Hexagonal Er2Fe6Co6P7 from first principles

The starting structure is Materials Project mp-1225690.

VASP relaxed the atoms and the lattice in PBE, with PBE PAW potentials (P, Fe_pv, Co, Er_3), a 520 eV cutoff, Gaussian smearing of 0.1 eV and 4×4×7 k-points along the computed cell's own vectors. The spins are collinear and spin–orbit coupling is left out, so no moment has an orbital part. An atom's moment is the part within a sphere round it, so the atoms' moments needn't add up to the cell's. In a test, such moments on V to Ni lay typically 0.2 to 0.4 μB from measured ordered moments.

Computing times, on virtual CPUs of a shared server
Method | k-points | Work | Runs | Total CPU time
PBE (VASP) | 4×4×7 | 1 cell of 21 atoms, relaxed | 4 | 19 h
A total includes any relaxation, mostly from another method's geometry, and further runs for band edges, spin states, other properties or references, whose cells and meshes can differ.

The 4f electrons of Er are frozen in the core, as in Er³⁺, so no computed moment includes theirs. By Hund's rules the free ion has 9 μB, from spin and orbit together, and a crystal's field can lower that. The PBE formation energy is against the pure elements, each relaxed by the same method, and has no fitted corrections. In a test on known compounds, such values lay typically 0.05 eV per atom from measured enthalpies, and over 0.18 in one case of ten. It doesn't show whether the crystal is stable against other compounds.

The crystal is hexagonal (P-6). Its 21-atom cell in extended XYZ format, in Å:
21
Lattice="8.9563 0 0 -4.4781 7.7564 0 0 0 3.6033" pbc="T T T"
P 4.478 2.585 0
P 0.784 7.21 1.802
P 1.374 3.473 1.802
P -2.158 4.83 1.802
P 2.145 0.27 0
P 3.64 5.764 0
P 7.65 1.722 0
Fe 2.942 1.848 1.802
Fe 4.608 4.284 1.802
Fe 5.885 1.624 1.802
Fe -1.506 6.975 1.802
Fe 2.316 5.573 1.802
Fe -0.809 2.964 1.802
Co 0.896 2.102 0
Co -3.106 5.929 0
Co 2.209 7.481 0
Co 4.308 0.457 0
Co 2.72 3.797 0
Co 6.406 3.502 0
Er 0 0 1.802
Er 0 5.171 0

Spin moments in μB, without the 4f electrons of Er, in the same order of atoms:
PBE: −0.03 −0.01 −0.01 −0.01 0.00 0.00 0.00 1.65 1.65 1.65 −0.38 −0.38 −0.38 0.07 0.07 0.07 0.10 0.10 0.10 −0.05 −0.05

Property | Method and value
Net spin moment of the 21-atom cell, without the 4f electrons of Er | PBE gives 3.92 μB
Formation energy | PBE gives −0.805 eV/atom
Volume | PBE gives 11.92 Å³ per atom

In PBE the state given has antiparallel spins that don't cancel, and no gap or one of under 0.1 eV. Its spins started with sizes of 3 μB on Fe and 2.5 μB on Co. The crystal was first relaxed from a start with parallel spins, and two other patterns of signs were then tried at that geometry. Both ended with much the same moments as the first. An order that wasn't tried may lie lower. The relaxation kept the symmetry of the atoms and their starting spins. Any distortions of under 0.02 Å were then averaged out.